Relaxed structures: HfZrZn2

In HfZrZn2, a fraction x of the Hf atoms was replaced by Nb. Every composition used one cell of 12 atoms with 3 of these sites, and the atoms and the lattice relaxed.

HfZrZn2 (Cmm2), relaxed in PBE (VASP):
{"group": "Cmm2", "cell": {"a": 4.351, "b": 4.355, "c": 7.878}, "sites": [["Hf", "2b", 0, 0.5, 0.1465], ["Zn", "2a", 0, 0, 0.4014], ["Zn", "2b", 0, 0.5, 0.5957], ["Zr", "2a", 0, 0, 0.8564]]}

HfZrZn2 (Cmm2), relaxed in PBEsol (SIESTA):
{"group": "Cmm2", "cell": {"a": 4.26, "b": 4.263, "c": 7.737}, "sites": [["Hf", "2b", 0, 0.5, 0.1494], ["Zn", "2a", 0, 0, 0.4048], ["Zn", "2b", 0, 0.5, 0.5925], ["Zr", "2a", 0, 0, 0.8533]]}

Hf2NbZr3Zn6 (Cmm2), relaxed in PBEsol (SIESTA):
{"group": "Cmm2", "cell": {"a": 4.192, "b": 12.563, "c": 7.831}, "sites": [["Hf", "4e", 0, 0.1621, 0.1505], ["Nb", "2b", 0, 0.5, 0.1528], ["Zn", "2a", 0, 0, 0.4038], ["Zn", "2b", 0, 0.5, 0.5927], ["Zn", "4e", 0, 0.1683, 0.5935], ["Zn", "4e", 0, 0.3341, 0.4006], ["Zr", "2a", 0, 0, 0.8509], ["Zr", "4e", 0, 0.3335, 0.8555]]}

HfNb2Zr3Zn6 (Cmm2), relaxed in PBEsol (SIESTA):
{"group": "Cmm2", "cell": {"a": 4.133, "b": 12.355, "c": 7.912}, "sites": [["Hf", "2b", 0, 0.5, 0.1502], ["Nb", "4e", 0, 0.1715, 0.1532], ["Zn", "2a", 0, 0, 0.397], ["Zn", "2b", 0, 0.5, 0.5946], ["Zn", "4e", 0, 0.1658, 0.5938], ["Zn", "4e", 0, 0.3333, 0.3994], ["Zr", "2a", 0, 0, 0.8564], ["Zr", "4e", 0, 0.3329, 0.8544]]}

NbZrZn2 (Cmm2), relaxed in PBE (VASP):
{"group": "Cmm2", "cell": {"a": 4.145, "b": 4.158, "c": 8.111}, "sites": [["Nb", "2b", 0, 0.5, 0.8484], ["Zn", "2a", 0, 0, 0.6086], ["Zn", "2b", 0, 0.5, 0.4026], ["Zr", "2a", 0, 0, 0.1404]]}

NbZrZn2 (Cmm2), relaxed in PBEsol (SIESTA):
{"group": "Cmm2", "cell": {"a": 4.071, "b": 4.077, "c": 7.961}, "sites": [["Nb", "2b", 0, 0.5, 0.154], ["Zn", "2a", 0, 0, 0.3956], ["Zn", "2b", 0, 0.5, 0.5942], ["Zr", "2a", 0, 0, 0.8562]]}
